Crystal record: ZrTiV2N4 (Pmmm)

The starting structure is that of ZrN (Fm-3m), with 1/2 of the Zr replaced by V and 1/4 of the Zr replaced by Ti in one ordered arrangement.

Method
r2SCAN: meta-GGA DFT (our DFT code), gave the structure
HSE06: hybrid DFT (our DFT code), at the r2SCAN geometry
PBEsol: plane-wave DFT (our DFT code), relaxed for itself
SevenNet-l3i5: machine-learned potential, relaxed for itself

Computing times, on virtual CPUs of a shared AMD EPYC server
Method | k-points | One run
r2SCAN (our DFT code) | 13×9×6 | 52 s on 1 CPU
r2SCAN (VASP) | 13×9×6 | not given
PBEsol (our DFT code) | 13×9×6 | 34 s on 1 CPU
MVS (VASP) | 13×9×6 | not given
r2SCAN (our DFT code, second run) | 13×9×6 | 34 s on 1 CPU
HSEsol (our DFT code) | 7×5×4 | 44 s on 2 CPUs
HSE06 (our DFT code) | 11×7×5 | 61 s on 4 CPUs
SevenNet-l3i5 | n/a | under 1 s on 1 CPU
One run is the wall time to compute the 8-atom cell from scratch, at fixed geometry with those k-points, plus any analysis of its bands, orbitals and charges, which differs between methods.

Bulk ZrTiV2N4 was computed without spin, since parallel spins gain little or nothing in it. At its relaxed geometry under PBEsol, an antiparallel start keeps its moments and ends about 10 meV per magnetic atom lower, which may be the k-mesh's error, so whether it is magnetic is left open. HSE06 tends to make a metal's bands too wide and its moments too large, so a GGA is often nearer to measurement. The density of states is a broadened average over interpolated bands, and can be 20% or more from the value at the Fermi level itself.

Structure
The crystal is orthorhombic (Pmmm). Its primitive cell in extended XYZ format, in Å:
8
Lattice="3.0319 0 0 0 4.298 0 0 0 6.0376" pbc="T T T"
N 0 0 4.439
N 1.516 2.149 3.019
N 0 0 1.598
N 1.516 2.149 0
Ti 1.516 0 3.019
V 0 2.149 4.382
V 0 2.149 1.656
Zr 1.516 0 0

Stability
At 0 K, PBEsol finds no imaginary vibration at the zone centre, though SevenNet-l3i5 finds it unstable, with imaginary vibration at the zone centre (down to 30i cm⁻¹).

Properties
Property | r2SCAN | HSE06 | PBEsol | SevenNet-l3i5
Formation energy (eV/atom) | −1.474 | n/a | −1.460 | −1.292
Volume per atom (Å³) | 9.83 | n/a | 9.62 | 10.06
Bulk modulus (GPa) | n/a | n/a | 292 | 218
Density of states at E_F (states/eV per atom) | 0.63 | 0.45 | 0.64 | n/a
Shear modulus (GPa) | n/a | n/a | 171 | 94
Debye temperature from elasticity (K) | n/a | n/a | 803 | 604
Highest phonon at Γ (cm⁻¹) | n/a | n/a | 647 | 547

It has no band gap in r2SCAN, and the states at the Fermi level are mainly V d. It has none in HSE06 either.